Relaxed structures: Sc4RhPd2Ga

In Sc4RhPd2Ga, every Pd atom was replaced by Li, Ni, Pt or Au. Each began in the structure of Sc4RhPd2Ga, and the atoms and the lattice relaxed within its symmetry.

Sc4RhPd2Ga (R-3m), relaxed in PBEsol (VASP):
{"group": "R-3m", "cell": {"a": 4.615, "c": 22.646}, "sites": [["Ga", "3b", 0, 0, 0.5], ["Pd", "6c", 0, 0, 0.2477], ["Rh", "3a", 0, 0, 0], ["Sc", "6c", 0, 0, 0.1209], ["Sc", "6c", 0, 0, 0.3719]]}

Sc4RhLi2Ga (R-3m), relaxed in PBEsol (VASP):
{"group": "R-3m", "cell": {"a": 4.651, "c": 22.917}, "sites": [["Ga", "3b", 0, 0, 0.5], ["Li", "6c", 0, 0, 0.249], ["Rh", "3a", 0, 0, 0], ["Sc", "6c", 0, 0, 0.1199], ["Sc", "6c", 0, 0, 0.3714]]}

Sc4RhNi2Ga (R-3m), relaxed in PBEsol (VASP):
{"group": "R-3m", "cell": {"a": 4.514, "c": 22.2}, "sites": [["Ga", "3b", 0, 0, 0.5], ["Ni", "6c", 0, 0, 0.2479], ["Rh", "3a", 0, 0, 0], ["Sc", "6c", 0, 0, 0.1216], ["Sc", "6c", 0, 0, 0.3726]]}

Sc4RhPt2Ga (R-3m), relaxed in PBEsol (VASP):
{"group": "R-3m", "cell": {"a": 4.604, "c": 22.641}, "sites": [["Ga", "3b", 0, 0, 0.5], ["Pt", "6c", 0, 0, 0.2497], ["Rh", "3a", 0, 0, 0], ["Sc", "6c", 0, 0, 0.122], ["Sc", "6c", 0, 0, 0.3726]]}

Sc4RhAu2Ga (R-3m), relaxed in PBEsol (VASP):
{"group": "R-3m", "cell": {"a": 4.689, "c": 22.875}, "sites": [["Au", "6c", 0, 0, 0.2439], ["Ga", "3b", 0, 0, 0.5], ["Rh", "3a", 0, 0, 0], ["Sc", "6c", 0, 0, 0.1197], ["Sc", "6c", 0, 0, 0.3711]]}

Sc4RhNi2Ga (R-3m), held on the lattice of Sc4RhPd2Ga, relaxed in r2SCAN (VASP):
{"group": "R-3m", "cell": {"a": 4.656, "c": 22.872}, "sites": [["Ga", "3b", 0, 0, 0.5], ["Ni", "6c", 0, 0, 0.2491], ["Rh", "3a", 0, 0, 0], ["Sc", "6c", 0, 0, 0.121], ["Sc", "6c", 0, 0, 0.3721]]}

Sc4RhNi2Ga (R-3m), held on the lattice of Sc4RhPd2Ga, relaxed in PBEsol (VASP):
{"group": "R-3m", "cell": {"a": 4.615, "c": 22.646}, "sites": [["Ga", "3b", 0, 0, 0.5], ["Ni", "6c", 0, 0, 0.2483], ["Rh", "3a", 0, 0, 0], ["Sc", "6c", 0, 0, 0.1209], ["Sc", "6c", 0, 0, 0.372]]}
